Relaxed structures: IrNi3Si4

One point defect at a time was put into IrNi3Si4: Si-on-Ir antisite; Ir interstitial. The perfect cell has 32 atoms. Its lattice was held, and the atoms relaxed.

A neutral Si-on-Ir antisite in IrNi3Si4 (Pm), 32-atom cell, relaxed in PBE (doubtful: the result may have an error that comes from the set-up or the analysis):
32
Lattice="-5.2605 0 5.8224 5.2624 0 5.824 -5.2615 6.7293 -0.0008" pbc="T T T"
Ni -2.667 1.683 1.768
Ni -2.648 5.125 1.822
Si 0.851 0 2.34
Si -4.296 3.367 2.375
Si -0.907 1.675 3.33
Si -0.871 4.953 3.341
Si -6.169 5.055 3.329
Ir -2.613 0 4.018
Si 2.651 0 3.998
Ir -2.599 3.337 4.021
Ni 0.094 0 4.667
Ni 0.036 3.324 4.742
Ni -5.225 3.406 4.741
Si -3.609 1.671 5.428
Si 1.69 1.713 5.449
Si -3.572 5.016 5.448
Si -1.646 0 6.276
Si -1.682 3.329 6.329
Si -6.944 3.401 6.328
Si 3.609 0 6.376
Ni -5.312 1.713 6.92
Ni -0.055 1.657 6.943
Ni -0.05 5.016 6.921
Ni -5.316 5.073 6.943
Ni -2.647 1.604 7.646
Ni -2.666 5.046 7.591
Si -4.295 3.362 8.198
Si 0.887 0 8.267
Si -0.87 1.776 9.164
Ir -2.598 3.393 9.844
Ni -0.061 0 10.519
Si -3.608 5.058 11.251

A neutral Ir interstitial in IrNi3Si4 (Pm), 32-atom cell, relaxed in PBE:
33
Lattice="-5.2605 0 5.8224 5.2624 0 5.824 -5.2615 6.7293 -0.0008" pbc="T T T"
Ni -2.542 5.047 1.641
Ni -2.589 1.565 1.762
Si 1.127 0.196 2.135
Si -4.135 3.169 2.134
Si -0.794 1.631 3.34
Ir -4.369 5.047 3.366
Si -1.002 5.047 3.418
Si -6.573 5.047 3.554
Ir -2.627 0.202 4.017
Ir 2.739 0.212 4.014
Ir -2.523 3.153 4.013
Ni 0.055 3.36 4.72
Ni 0.006 0.136 4.919
Ni -5.256 3.228 4.918
Si 1.632 1.634 5.543
Si -3.63 1.73 5.542
Si -3.546 5.047 5.501
Si -1.704 0.05 6.337
Si -6.966 3.314 6.336
Si -1.628 3.423 6.284
Si -1.628 6.671 6.284
Ni -0.008 5.047 6.736
Ni -0.096 1.644 6.954
Ni -5.357 1.721 6.953
Ni -5.296 5.047 7.018
Ni -2.588 1.8 7.585
Ni -2.697 5.047 7.604
Si -4.366 3.375 8.255
Si -4.366 6.719 8.255
Si -0.793 1.734 9.164
Ir -2.626 3.163 9.84
Ni 0.056 0.005 10.543
Si -3.544 5.047 11.1
